Relaxed structures: Bi2Se2IBr

A uniaxial stress strained Bi2Se2IBr along [001]. Positive strain is tensile. Indices refer to the conventional cell of the ordered crystal (Pm). The atoms and the rest of the lattice relaxed, so that the only stress is the imposed one.

Bi2Se2IBr (Pm), relaxed in LDA (GPAW):
{"group": "Pm", "cell": {"a": 6.246, "b": 4.126, "c": 7.308, "beta": 90.43}, "sites": [["Bi", "1a", 0.0151, 0, 0.2249], ["Bi", "1b", 0.9705, 0.5, 0.7763], ["Br", "1b", 0.7312, 0.5, 0.4039], ["I", "1a", 0.2974, 0, 0.5946], ["Se", "1a", 0.7234, 0, 0.932], ["Se", "1b", 0.2623, 0.5, 0.0682]]}

Bi2Se2IBr (Pm), relaxed in r2SCAN+D4 (VASP):
{"group": "Pm", "cell": {"a": 6.621, "b": 4.188, "c": 7.419, "beta": 90.66}, "sites": [["Bi", "1a", 0.0083, 0, 0.2254], ["Bi", "1b", 0.9778, 0.5, 0.7763], ["Br", "1b", 0.7399, 0.5, 0.4051], ["I", "1a", 0.2878, 0, 0.5926], ["Se", "1a", 0.7424, 0, 0.9268], ["Se", "1b", 0.2437, 0.5, 0.0737]]}

Bi2Se2IBr (Pm), +0.8% uniaxial strain along [001], relaxed in HSE06+D3 (VASP):
{"group": "Pm", "cell": {"a": 6.635, "b": 4.189, "c": 7.498, "beta": 90.93}, "sites": [["Bi", "1a", 0.0066, 0, 0.2229], ["Bi", "1b", 0.9796, 0.5, 0.7788], ["Br", "1b", 0.7447, 0.5, 0.4025], ["I", "1a", 0.2829, 0, 0.5955], ["Se", "1a", 0.747, 0, 0.9274], ["Se", "1b", 0.2392, 0.5, 0.0729]]}

Bi2Se2IBr (Pm), +0.8% uniaxial strain along [001], relaxed in rVV10 (our DFT code):
{"group": "Pm", "cell": {"a": 6.378, "b": 4.247, "c": 7.61, "beta": 90.91}, "sites": [["Bi", "1a", 0.0146, 0, 0.2242], ["Bi", "1b", 0.9711, 0.5, 0.778], ["Br", "1b", 0.7323, 0.5, 0.4039], ["I", "1a", 0.296, 0, 0.5929], ["Se", "1a", 0.7243, 0, 0.9307], ["Se", "1b", 0.2617, 0.5, 0.0703]]}

Bi2Se2IBr (Pm), +0.8% uniaxial strain along [001], relaxed in r2SCAN+D3(BJ) (our DFT code):
{"group": "Pm", "cell": {"a": 6.536, "b": 4.182, "c": 7.481, "beta": 90.83}, "sites": [["Bi", "1a", 0.01, 0, 0.2242], ["Bi", "1b", 0.9762, 0.5, 0.7781], ["Br", "1b", 0.7389, 0.5, 0.4032], ["I", "1a", 0.2886, 0, 0.5937], ["Se", "1a", 0.7392, 0, 0.9292], ["Se", "1b", 0.247, 0.5, 0.0716]]}

Bi2Se2IBr (Pm), +0.8% uniaxial strain along [001], relaxed in LDA (GPAW):
{"group": "Pm", "cell": {"a": 6.213, "b": 4.122, "c": 7.366, "beta": 90.63}, "sites": [["Bi", "1a", 0.0155, 0, 0.2241], ["Bi", "1b", 0.97, 0.5, 0.7772], ["Br", "1b", 0.7324, 0.5, 0.4035], ["I", "1a", 0.2966, 0, 0.5949], ["Se", "1a", 0.7222, 0, 0.9329], ["Se", "1b", 0.2633, 0.5, 0.0674]]}

Bi2Se2IBr (Pm), +0.8% uniaxial strain along [001], relaxed in r2SCAN+D4 (VASP):
{"group": "Pm", "cell": {"a": 6.586, "b": 4.184, "c": 7.478, "beta": 90.82}, "sites": [["Bi", "1a", 0.0088, 0, 0.2246], ["Bi", "1b", 0.9772, 0.5, 0.7774], ["Br", "1b", 0.741, 0.5, 0.4045], ["I", "1a", 0.287, 0, 0.593], ["Se", "1a", 0.7412, 0, 0.9279], ["Se", "1b", 0.2448, 0.5, 0.0727]]}

Bi2Se2IBr (Pm), +1.6% uniaxial strain along [001], relaxed in HSE06+D3 (VASP):
{"group": "Pm", "cell": {"a": 6.598, "b": 4.187, "c": 7.557, "beta": 91.04}, "sites": [["Bi", "1a", 0.007, 0, 0.222], ["Bi", "1b", 0.9791, 0.5, 0.78], ["Br", "1b", 0.7456, 0.5, 0.4013], ["I", "1a", 0.2821, 0, 0.5963], ["Se", "1a", 0.7458, 0, 0.929], ["Se", "1b", 0.2403, 0.5, 0.0714]]}

Bi2Se2IBr (Pm), +1.6% uniaxial strain along [001], relaxed in rVV10 (our DFT code):
{"group": "Pm", "cell": {"a": 6.344, "b": 4.244, "c": 7.671, "beta": 91.12}, "sites": [["Bi", "1a", 0.0147, 0, 0.2236], ["Bi", "1b", 0.971, 0.5, 0.7789], ["Br", "1b", 0.733, 0.5, 0.4032], ["I", "1a", 0.2955, 0, 0.5932], ["Se", "1a", 0.7234, 0, 0.9313], ["Se", "1b", 0.2625, 0.5, 0.0698]]}

Bi2Se2IBr (Pm), +1.6% uniaxial strain along [001], relaxed in r2SCAN+D3(BJ) (our DFT code):
{"group": "Pm", "cell": {"a": 6.5, "b": 4.179, "c": 7.54, "beta": 90.97}, "sites": [["Bi", "1a", 0.0104, 0, 0.2234], ["Bi", "1b", 0.9757, 0.5, 0.7793], ["Br", "1b", 0.7399, 0.5, 0.4021], ["I", "1a", 0.2878, 0, 0.5943], ["Se", "1a", 0.7382, 0, 0.9305], ["Se", "1b", 0.248, 0.5, 0.0704]]}

Bi2Se2IBr (Pm), +1.6% uniaxial strain along [001], relaxed in LDA (GPAW):
{"group": "Pm", "cell": {"a": 6.179, "b": 4.118, "c": 7.424, "beta": 90.83}, "sites": [["Bi", "1a", 0.0159, 0, 0.2234], ["Bi", "1b", 0.9694, 0.5, 0.7781], ["Br", "1b", 0.7333, 0.5, 0.4029], ["I", "1a", 0.296, 0, 0.5952], ["Se", "1a", 0.7211, 0, 0.9337], ["Se", "1b", 0.2643, 0.5, 0.0666]]}

Bi2Se2IBr (Pm), +1.6% uniaxial strain along [001], relaxed in r2SCAN+D4 (VASP):
{"group": "Pm", "cell": {"a": 6.55, "b": 4.181, "c": 7.537, "beta": 90.97}, "sites": [["Bi", "1a", 0.0093, 0, 0.2237], ["Bi", "1b", 0.9766, 0.5, 0.7785], ["Br", "1b", 0.742, 0.5, 0.4036], ["I", "1a", 0.2861, 0, 0.5934], ["Se", "1a", 0.7401, 0, 0.9292], ["Se", "1b", 0.2459, 0.5, 0.0715]]}

Bi2Se2IBr (Pm), +2.4% uniaxial strain along [001], relaxed in HSE06+D3 (VASP):
{"group": "Pm", "cell": {"a": 6.558, "b": 4.185, "c": 7.617, "beta": 91.12}, "sites": [["Bi", "1a", 0.0075, 0, 0.2211], ["Bi", "1b", 0.9785, 0.5, 0.7813], ["Br", "1b", 0.7464, 0.5, 0.3997], ["I", "1a", 0.2814, 0, 0.5973], ["Se", "1a", 0.7447, 0, 0.9307], ["Se", "1b", 0.2415, 0.5, 0.0698]]}

Bi2Se2IBr (Pm), +2.4% uniaxial strain along [001], relaxed in rVV10 (our DFT code):
{"group": "Pm", "cell": {"a": 6.31, "b": 4.241, "c": 7.731, "beta": 91.32}, "sites": [["Bi", "1a", 0.0148, 0, 0.223], ["Bi", "1b", 0.9708, 0.5, 0.7799], ["Br", "1b", 0.7336, 0.5, 0.4023], ["I", "1a", 0.2949, 0, 0.5936], ["Se", "1a", 0.7226, 0, 0.932], ["Se", "1b", 0.2633, 0.5, 0.0692]]}

Bi2Se2IBr (Pm), +2.4% uniaxial strain along [001], relaxed in r2SCAN+D3(BJ) (our DFT code):
{"group": "Pm", "cell": {"a": 6.462, "b": 4.177, "c": 7.599, "beta": 91.11}, "sites": [["Bi", "1a", 0.0109, 0, 0.2226], ["Bi", "1b", 0.9751, 0.5, 0.7805], ["Br", "1b", 0.7407, 0.5, 0.4007], ["I", "1a", 0.2871, 0, 0.5951], ["Se", "1a", 0.7371, 0, 0.932], ["Se", "1b", 0.2491, 0.5, 0.0691]]}

Bi2Se2IBr (Pm), +2.4% uniaxial strain along [001], relaxed in LDA (GPAW):
{"group": "Pm", "cell": {"a": 6.143, "b": 4.116, "c": 7.482, "beta": 91.01}, "sites": [["Bi", "1a", 0.0162, 0, 0.2227], ["Bi", "1b", 0.969, 0.5, 0.7791], ["Br", "1b", 0.7341, 0.5, 0.402], ["I", "1a", 0.2954, 0, 0.5958], ["Se", "1a", 0.7201, 0, 0.9347], ["Se", "1b", 0.2653, 0.5, 0.0657]]}

Bi2Se2IBr (Pm), +2.4% uniaxial strain along [001], relaxed in r2SCAN+D4 (VASP):
{"group": "Pm", "cell": {"a": 6.514, "b": 4.179, "c": 7.596, "beta": 91.11}, "sites": [["Bi", "1a", 0.0097, 0, 0.2229], ["Bi", "1b", 0.976, 0.5, 0.7797], ["Br", "1b", 0.743, 0.5, 0.4023], ["I", "1a", 0.2854, 0, 0.5942], ["Se", "1a", 0.739, 0, 0.9306], ["Se", "1b", 0.2469, 0.5, 0.0702]]}

Bi2Se2IBr (Pm), +2.4% uniaxial strain along [001], other dimensions held, relaxed in HSE06+D3 (VASP):
{"group": "Pm", "cell": {"a": 6.674, "b": 4.189, "c": 7.617, "beta": 90.87}, "sites": [["Bi", "1a", 0.006, 0, 0.2212], ["Bi", "1b", 0.98, 0.5, 0.7809], ["Br", "1b", 0.7493, 0.5, 0.4015], ["I", "1a", 0.2785, 0, 0.5961], ["Se", "1a", 0.7495, 0, 0.9303], ["Se", "1b", 0.2366, 0.5, 0.07]]}

Bi2Se2IBr (Pm), +2.4% uniaxial strain along [001], other dimensions held, relaxed in rVV10 (our DFT code):
{"group": "Pm", "cell": {"a": 6.405, "b": 4.253, "c": 7.731, "beta": 90.7}, "sites": [["Bi", "1a", 0.013, 0, 0.2227], ["Bi", "1b", 0.9725, 0.5, 0.7796], ["Br", "1b", 0.7363, 0.5, 0.4052], ["I", "1a", 0.2928, 0, 0.5918], ["Se", "1a", 0.7269, 0, 0.9327], ["Se", "1b", 0.2585, 0.5, 0.0681]]}

Bi2Se2IBr (Pm), +2.4% uniaxial strain along [001], other dimensions held, relaxed in r2SCAN+D3(BJ) (our DFT code):
{"group": "Pm", "cell": {"a": 6.572, "b": 4.185, "c": 7.6, "beta": 90.68}, "sites": [["Bi", "1a", 0.0089, 0, 0.2225], ["Bi", "1b", 0.9771, 0.5, 0.7801], ["Br", "1b", 0.7435, 0.5, 0.4034], ["I", "1a", 0.2846, 0, 0.5933], ["Se", "1a", 0.7418, 0, 0.9318], ["Se", "1b", 0.2441, 0.5, 0.0689]]}

Bi2Se2IBr (Pm), +2.4% uniaxial strain along [001], other dimensions held, relaxed in LDA (GPAW):
{"group": "Pm", "cell": {"a": 6.246, "b": 4.125, "c": 7.483, "beta": 90.45}, "sites": [["Bi", "1a", 0.0141, 0, 0.2226], ["Bi", "1b", 0.971, 0.5, 0.7787], ["Br", "1b", 0.737, 0.5, 0.4051], ["I", "1a", 0.2929, 0, 0.5936], ["Se", "1a", 0.7252, 0, 0.935], ["Se", "1b", 0.2598, 0.5, 0.065]]}

Bi2Se2IBr (Pm), +2.4% uniaxial strain along [001], other dimensions held, relaxed in r2SCAN+D4 (VASP):
{"group": "Pm", "cell": {"a": 6.622, "b": 4.187, "c": 7.597, "beta": 90.68}, "sites": [["Bi", "1a", 0.0079, 0, 0.2228], ["Bi", "1b", 0.9779, 0.5, 0.7794], ["Br", "1b", 0.7458, 0.5, 0.4048], ["I", "1a", 0.2827, 0, 0.5925], ["Se", "1a", 0.7437, 0, 0.9305], ["Se", "1b", 0.242, 0.5, 0.07]]}
